Relaxed structures: TiN

A uniaxial stress strained TiN along [001]. Positive strain is tensile. The atoms and the rest of the lattice relaxed, so that the only stress is the imposed one.

TiN (Fm-3m), -2% uniaxial strain along [001], relaxed in PBE (Quantum ESPRESSO):
{"group": "I4/mmm", "cell": {"a": 3.016, "c": 4.163}, "sites": [["N", "2b", 0, 0, 0.5], ["Ti", "2a", 0, 0, 0]]}

TiN (Fm-3m), -1% uniaxial strain along [001], relaxed in PBE (Quantum ESPRESSO):
{"group": "I4/mmm", "cell": {"a": 3.009, "c": 4.205}, "sites": [["N", "2b", 0, 0, 0.5], ["Ti", "2a", 0, 0, 0]]}

TiN (Fm-3m), +1% uniaxial strain along [001], relaxed in PBE (Quantum ESPRESSO):
{"group": "I4/mmm", "cell": {"a": 2.998, "c": 4.29}, "sites": [["N", "2b", 0, 0, 0.5], ["Ti", "2a", 0, 0, 0]]}

TiN (Fm-3m), +2% uniaxial strain along [001], relaxed in PBE (Quantum ESPRESSO):
{"group": "I4/mmm", "cell": {"a": 2.993, "c": 4.332}, "sites": [["N", "2b", 0, 0, 0.5], ["Ti", "2a", 0, 0, 0]]}

TiN (Fm-3m), +2% uniaxial strain along [001], other dimensions held, relaxed in PBE (Quantum ESPRESSO):
{"group": "I4/mmm", "cell": {"a": 3.003, "c": 4.332}, "sites": [["N", "2b", 0, 0, 0.5], ["Ti", "2a", 0, 0, 0]]}
